Relaxed structures: Ge

In pure Ge, one Ge atom in 32 (site 1 of 2) was replaced by Si or As. All runs used one cell of 32 atoms, in which the atoms and the lattice relaxed.

Si substituting for Ge (site 1 of 2) in Ge (R-3), 1 in 32, relaxed in PBE (GPAW):
{"group": "R3", "cell": {"a": 9.992, "c": 23.882}, "sites": [["Ge", "3a", 0, 0, 0.0719], ["Ge", "3a", 0, 0, 0.1788], ["Ge", "3a", 0, 0, 0.3217], ["Ge", "3a", 0, 0, 0.4288], ["Ge", "3a", 0, 0, 0.5712], ["Ge", "3a", 0, 0, 0.6786], ["Ge", "3a", 0, 0, 0.9267], ["Ge", "9b", 0.0332, 0.7669, 0.0602], ["Ge", "9b", 0.0361, 0.7751, 0.81], ["Ge", "9b", 0.0363, 0.7692, 0.3097], ["Ge", "9b", 0.0389, 0.7705, 0.5597], ["Ge", "9b", 0.1026, 0.4003, 0.6069], ["Ge", "9b", 0.1028, 0.3986, 0.3569], ["Ge", "9b", 0.1033, 0.399, 0.8566], ["Ge", "9b", 0.105, 0.3985, 0.1066], ["Si", "3a", 0, 0, 0.8223]]}

As substituting for Ge (site 1 of 2) in Ge (R-3), 1 in 32, relaxed in PBE (GPAW):
{"group": "R3", "cell": {"a": 10.055, "c": 23.895}, "sites": [["As", "3a", 0, 0, 0.8217], ["Ge", "3a", 0, 0, 0.0707], ["Ge", "3a", 0, 0, 0.178], ["Ge", "3a", 0, 0, 0.3215], ["Ge", "3a", 0, 0, 0.4287], ["Ge", "3a", 0, 0, 0.5716], ["Ge", "3a", 0, 0, 0.6788], ["Ge", "3a", 0, 0, 0.9295], ["Ge", "9b", 0.0362, 0.7705, 0.5604], ["Ge", "9b", 0.0376, 0.7701, 0.0588], ["Ge", "9b", 0.0388, 0.772, 0.3098], ["Ge", "9b", 0.04, 0.7675, 0.8109], ["Ge", "9b", 0.1015, 0.401, 0.8567], ["Ge", "9b", 0.1028, 0.398, 0.6065], ["Ge", "9b", 0.1033, 0.3995, 0.3569], ["Ge", "9b", 0.1046, 0.3994, 0.1065]]}
